Relaxed structures: InGa2N2As

In InGa2N2As, one In atom in 8 (site 2 of 2) was replaced by Eu or Pb. All runs used one cell of 48 atoms, in which the atoms and the lattice relaxed.

InGa2N2As (P3m1), relaxed in PBEsol:
{"group": "P3m1", "cell": {"a": 3.554, "c": 17.766}, "sites": [["As", "1a", 0, 0, 0.6911], ["As", "1c", "2/3", "1/3", 0.8894], ["Ga", "1a", 0, 0, 0.4884], ["Ga", "1a", 0, 0, 0.8271], ["Ga", "1c", "2/3", "1/3", 0.03], ["Ga", "1c", "2/3", "1/3", 0.6275], ["In", "1a", 0, 0, 0.1807], ["In", "1c", "2/3", "1/3", 0.3411], ["N", "1a", 0, 0, 0.0569], ["N", "1a", 0, 0, 0.3799], ["N", "1c", "2/3", "1/3", 0.2193], ["N", "1c", "2/3", "1/3", 0.5185]]}

InGa2N2As (P3m1), relaxed in r2SCAN:
{"group": "P3m1", "cell": {"a": 3.578, "c": 17.613}, "sites": [["As", "1a", 0, 0, 0.6911], ["As", "1c", "2/3", "1/3", 0.8873], ["Ga", "1a", 0, 0, 0.4895], ["Ga", "1a", 0, 0, 0.8275], ["Ga", "1c", "2/3", "1/3", 0.027], ["Ga", "1c", "2/3", "1/3", 0.6301], ["In", "1a", 0, 0, 0.1805], ["In", "1c", "2/3", "1/3", 0.3423], ["N", "1a", 0, 0, 0.0562], ["N", "1a", 0, 0, 0.3802], ["N", "1c", "2/3", "1/3", 0.2192], ["N", "1c", "2/3", "1/3", 0.5193]]}

InGa2N2As (P3m1), relaxed in HSE06:
{"group": "P3m1", "cell": {"a": 3.558, "c": 17.788}, "sites": [["As", "1a", 0, 0, 0.6909], ["As", "1c", "2/3", "1/3", 0.8892], ["Ga", "1a", 0, 0, 0.4877], ["Ga", "1a", 0, 0, 0.8266], ["Ga", "1c", "2/3", "1/3", 0.0309], ["Ga", "1c", "2/3", "1/3", 0.6269], ["In", "1a", 0, 0, 0.1813], ["In", "1c", "2/3", "1/3", 0.3412], ["N", "1a", 0, 0, 0.0579], ["N", "1a", 0, 0, 0.3796], ["N", "1c", "2/3", "1/3", 0.2195], ["N", "1c", "2/3", "1/3", 0.5184]]}

InGa2N2As (P3m1), relaxed in HSE12s:
{"group": "P3m1", "cell": {"a": 3.547, "c": 17.736}, "sites": [["As", "1a", 0, 0, 0.6907], ["As", "1b", "1/3", "2/3", 0.8895], ["Ga", "1a", 0, 0, 0.4874], ["Ga", "1a", 0, 0, 0.8266], ["Ga", "1b", "1/3", "2/3", 0.0313], ["Ga", "1b", "1/3", "2/3", 0.6264], ["In", "1a", 0, 0, 0.1816], ["In", "1b", "1/3", "2/3", 0.3412], ["N", "1a", 0, 0, 0.0583], ["N", "1a", 0, 0, 0.3794], ["N", "1b", "1/3", "2/3", 0.2196], ["N", "1b", "1/3", "2/3", 0.518]]}

Eu substituting for In (site 2 of 2) in InGa2N2As (P3m1), 1 in 8, spin-polarized, relaxed in PBEsol:
{"group": "P3m1", "cell": {"a": 7.12, "c": 17.843}, "sites": [["As", "1a", 0, 0, 0.8895], ["As", "1c", "2/3", "1/3", 0.6924], ["As", "3d", 0.0031, 0.5016, 0.8879], ["As", "3d", 0.1669, 0.3337, 0.6907], ["Eu", "1c", "2/3", "1/3", 0.179], ["Ga", "1a", 0, 0, 0.0311], ["Ga", "1a", 0, 0, 0.6279], ["Ga", "1c", "2/3", "1/3", 0.4876], ["Ga", "1c", "2/3", "1/3", 0.8282], ["Ga", "3d", 0.1657, 0.3313, 0.8257], ["Ga", "3d", 0.1661, 0.3322, 0.4889], ["Ga", "3d", 0.5009, 0.0017, 0.6277], ["Ga", "3d", 0.5009, 0.0019, 0.028], ["In", "1a", 0, 0, 0.3407], ["In", "3d", 0.0034, 0.5017, 0.3418], ["In", "3d", 0.1682, 0.3364, 0.1815], ["N", "1a", 0, 0, 0.2192], ["N", "1a", 0, 0, 0.5198], ["N", "1c", "2/3", "1/3", 0.0475], ["N", "1c", "2/3", "1/3", 0.3799], ["N", "3d", 0.0143, 0.5072, 0.2225], ["N", "3d", 0.1658, 0.3316, 0.3818], ["N", "3d", 0.1663, 0.3327, 0.0566], ["N", "3d", 0.5003, 0.0006, 0.5194]]}

Eu substituting for In (site 2 of 2) in InGa2N2As (P3m1), 1 in 8, spin-polarized, relaxed in r2SCAN:
{"group": "P3m1", "cell": {"a": 7.16, "c": 17.77}, "sites": [["As", "1a", 0, 0, 0.888], ["As", "1c", "2/3", "1/3", 0.6916], ["As", "3d", 0.0023, 0.5012, 0.8863], ["As", "3d", 0.1669, 0.3338, 0.6904], ["Eu", "1c", "2/3", "1/3", 0.1801], ["Ga", "1a", 0, 0, 0.0291], ["Ga", "1a", 0, 0, 0.6296], ["Ga", "1c", "2/3", "1/3", 0.488], ["Ga", "1c", "2/3", "1/3", 0.8282], ["Ga", "3d", 0.1658, 0.3316, 0.8263], ["Ga", "3d", 0.1659, 0.3318, 0.4896], ["Ga", "3d", 0.5007, 0.0014, 0.6291], ["Ga", "3d", 0.501, 0.002, 0.0257], ["In", "1a", 0, 0, 0.3413], ["In", "3d", 0.0041, 0.5021, 0.3428], ["In", "3d", 0.1684, 0.3368, 0.1814], ["N", "1a", 0, 0, 0.219], ["N", "1a", 0, 0, 0.5206], ["N", "1c", "2/3", "1/3", 0.0472], ["N", "1c", "2/3", "1/3", 0.3799], ["N", "3d", 0.0162, 0.5081, 0.2228], ["N", "3d", 0.1656, 0.3313, 0.3822], ["N", "3d", 0.1662, 0.3325, 0.0561], ["N", "3d", 0.5004, 0.0008, 0.52]]}

Pb substituting for In (site 2 of 2) in InGa2N2As (P3m1), 1 in 8, relaxed in PBEsol:
{"group": "P3m1", "cell": {"a": 7.13, "c": 17.824}, "sites": [["As", "1a", 0, 0, 0.8885], ["As", "1c", "2/3", "1/3", 0.6912], ["As", "3d", 0.0015, 0.5007, 0.8876], ["As", "3d", 0.1668, 0.3337, 0.6904], ["Ga", "1a", 0, 0, 0.029], ["Ga", "1a", 0, 0, 0.6281], ["Ga", "1c", "2/3", "1/3", 0.489], ["Ga", "1c", "2/3", "1/3", 0.8272], ["Ga", "3d", 0.0028, 0.5014, 0.0275], ["Ga", "3d", 0.166, 0.3319, 0.4896], ["Ga", "3d", 0.1662, 0.3325, 0.8261], ["Ga", "3d", 0.5004, 0.0008, 0.6277], ["In", "1a", 0, 0, 0.3414], ["In", "3d", 0.0022, 0.5011, 0.3436], ["In", "3d", 0.1664, 0.3328, 0.1801], ["N", "1a", 0, 0, 0.2192], ["N", "1a", 0, 0, 0.5195], ["N", "1c", "2/3", "1/3", 0.0518], ["N", "1c", "2/3", "1/3", 0.3806], ["N", "3d", 0.0109, 0.5055, 0.2219], ["N", "3d", 0.1658, 0.3316, 0.3815], ["N", "3d", 0.1669, 0.3339, 0.0562], ["N", "3d", 0.5002, 0.0003, 0.519], ["Pb", "1c", "2/3", "1/3", 0.1807]]}

Pb substituting for In (site 2 of 2) in InGa2N2As (P3m1), 1 in 8, relaxed in r2SCAN:
{"group": "P3m1", "cell": {"a": 7.163, "c": 17.773}, "sites": [["As", "1a", 0, 0, 0.8872], ["As", "1c", "2/3", "1/3", 0.691], ["As", "3d", 0.0012, 0.5006, 0.8862], ["As", "3d", 0.1669, 0.3337, 0.6903], ["Ga", "1a", 0, 0, 0.0275], ["Ga", "1a", 0, 0, 0.6298], ["Ga", "1c", "2/3", "1/3", 0.4893], ["Ga", "1c", "2/3", "1/3", 0.8273], ["Ga", "3d", 0.0023, 0.5012, 0.0257], ["Ga", "3d", 0.1658, 0.3317, 0.49], ["Ga", "3d", 0.1663, 0.3325, 0.8263], ["Ga", "3d", 0.5004, 0.0007, 0.6292], ["In", "1a", 0, 0, 0.3419], ["In", "3d", 0.0024, 0.5012, 0.3441], ["In", "3d", 0.1666, 0.3332, 0.18], ["N", "1a", 0, 0, 0.2191], ["N", "1a", 0, 0, 0.5206], ["N", "1c", "2/3", "1/3", 0.0502], ["N", "1c", "2/3", "1/3", 0.3809], ["N", "3d", 0.0125, 0.5062, 0.2221], ["N", "3d", 0.1657, 0.3315, 0.382], ["N", "3d", 0.1669, 0.3339, 0.0557], ["N", "3d", 0.5002, 0.0004, 0.5199], ["Pb", "1c", "2/3", "1/3", 0.1807]]}
